Relaxed structures: BiTaO4

In BiTaO4, every Bi atom was replaced by P, Sc or As. Each began in the structure of BiTaO4, and the atoms and the lattice relaxed within its symmetry.

BiTaO4 (Cm), relaxed in HSE06:
{"group": "Cm", "cell": {"a": 11.819, "b": 3.921, "c": 3.977, "beta": 94.77}, "sites": [["Bi", "2a", 0.4928, 0.5, 0.9906], ["O", "2a", 0.118, 0, 0.6445], ["O", "2a", 0.2786, 0, 0.1783], ["O", "2a", 0.3125, 0.5, 0.6974], ["O", "2a", 0.4524, 0, 0.7596], ["Ta", "2a", 0.2785, 0, 0.64]]}

BiTaO4 (Cm), relaxed in PBEsol:
{"group": "Cm", "cell": {"a": 11.691, "b": 3.94, "c": 3.961, "beta": 95.88}, "sites": [["Bi", "2a", 0.4965, 0.5, 0.0044], ["O", "2a", 0.1153, 0, 0.632], ["O", "2a", 0.2756, 0, 0.1715], ["O", "2a", 0.3119, 0.5, 0.6937], ["O", "2a", 0.4542, 0, 0.769], ["Ta", "2a", 0.2794, 0, 0.6398]]}

BiTaO4 (Cm), relaxed in r2SCAN+D3(BJ)-ATM:
{"group": "Cm", "cell": {"a": 11.747, "b": 3.917, "c": 3.965, "beta": 94.82}, "sites": [["Bi", "2a", 0.4935, 0.5, 0.0006], ["O", "2a", 0.1168, 0, 0.6418], ["O", "2a", 0.2778, 0, 0.1739], ["O", "2a", 0.3123, 0.5, 0.6946], ["O", "2a", 0.4537, 0, 0.7604], ["Ta", "2a", 0.2787, 0, 0.6391]]}

PTaO4 (Cm), unstable to distortion according to a learned potential, relaxed in PBEsol:
{"group": "Cm", "cell": {"a": 10.489, "b": 3.873, "c": 3.981, "beta": 97.04}, "sites": [["O", "2a", 0.0933, 0, 0.6451], ["O", "2a", 0.2658, 0, 0.1839], ["O", "2a", 0.3347, 0.5, 0.6932], ["O", "2a", 0.4641, 0, 0.8228], ["P", "2a", 0.4944, 0.5, 0.9184], ["Ta", "2a", 0.2806, 0, 0.647]]}

PTaO4 (Cm), unstable to distortion according to a learned potential, relaxed in r2SCAN:
{"group": "Cm", "cell": {"a": 10.503, "b": 3.881, "c": 3.996, "beta": 96.08}, "sites": [["O", "2a", 0.0945, 0, 0.6554], ["O", "2a", 0.2673, 0, 0.1868], ["O", "2a", 0.3353, 0.5, 0.6923], ["O", "2a", 0.463, 0, 0.815], ["P", "2a", 0.4918, 0.5, 0.9167], ["Ta", "2a", 0.281, 0, 0.6442]]}

PTaO4 (Cm), unstable to distortion according to a learned potential, relaxed in r2SCAN+D3(BJ)-ATM:
{"group": "Cm", "cell": {"a": 10.478, "b": 3.873, "c": 3.984, "beta": 96.16}, "sites": [["O", "2a", 0.0942, 0, 0.6539], ["O", "2a", 0.2668, 0, 0.1854], ["O", "2a", 0.3354, 0.5, 0.6922], ["O", "2a", 0.4635, 0, 0.8165], ["P", "2a", 0.4921, 0.5, 0.918], ["Ta", "2a", 0.2809, 0, 0.6445]]}

ScTaO4 (I-4m2), relaxed in HSE06:
{"group": "I-4m2", "cell": {"a": 3.916, "c": 10.276}, "sites": [["O", "4e", 0, 0, 0.3087], ["O", "4f", 0, 0.5, 0.5324], ["Sc", "2d", 0, 0.5, 0.75], ["Ta", "2b", 0, 0, 0.5]]}

ScTaO4 (I-4m2), relaxed in r2SCAN+D3(BJ)-ATM:
{"group": "I-4m2", "cell": {"a": 3.921, "c": 10.212}, "sites": [["O", "4e", 0, 0, 0.3072], ["O", "4f", 0, 0.5, 0.5314], ["Sc", "2d", 0, 0.5, 0.75], ["Ta", "2b", 0, 0, 0.5]]}

AsTaO4 (Cm), unstable to distortion according to a learned potential, relaxed in HSE06:
{"group": "Cm", "cell": {"a": 10.844, "b": 3.893, "c": 4.027, "beta": 96.54}, "sites": [["As", "2a", 0.4939, 0.5, 0.9368], ["O", "2a", 0.1026, 0, 0.6458], ["O", "2a", 0.2697, 0, 0.1862], ["O", "2a", 0.3269, 0.5, 0.6949], ["O", "2a", 0.4599, 0, 0.8084], ["Ta", "2a", 0.2798, 0, 0.6383]]}

AsTaO4 (Cm), unstable to distortion according to a learned potential, relaxed in PBEsol:
{"group": "Cm", "cell": {"a": 10.79, "b": 3.905, "c": 4.004, "beta": 97.75}, "sites": [["As", "2a", 0.498, 0.5, 0.944], ["O", "2a", 0.1003, 0, 0.6317], ["O", "2a", 0.2672, 0, 0.1801], ["O", "2a", 0.3254, 0.5, 0.6958], ["O", "2a", 0.4621, 0, 0.8176], ["Ta", "2a", 0.2798, 0, 0.6413]]}

AsTaO4 (Cm), unstable to distortion according to a learned potential, relaxed in r2SCAN:
{"group": "Cm", "cell": {"a": 10.867, "b": 3.892, "c": 4.016, "beta": 96.08}, "sites": [["As", "2a", 0.4935, 0.5, 0.9405], ["O", "2a", 0.1027, 0, 0.6472], ["O", "2a", 0.2697, 0, 0.1838], ["O", "2a", 0.3268, 0.5, 0.6944], ["O", "2a", 0.4604, 0, 0.8052], ["Ta", "2a", 0.2799, 0, 0.6391]]}

AsTaO4 (Cm), unstable to distortion according to a learned potential, relaxed in r2SCAN+D3(BJ)-ATM:
{"group": "Cm", "cell": {"a": 10.827, "b": 3.887, "c": 4.005, "beta": 96.22}, "sites": [["As", "2a", 0.4939, 0.5, 0.9423], ["O", "2a", 0.1021, 0, 0.6453], ["O", "2a", 0.2692, 0, 0.1822], ["O", "2a", 0.3268, 0.5, 0.6941], ["O", "2a", 0.461, 0, 0.8072], ["Ta", "2a", 0.2798, 0, 0.6393]]}
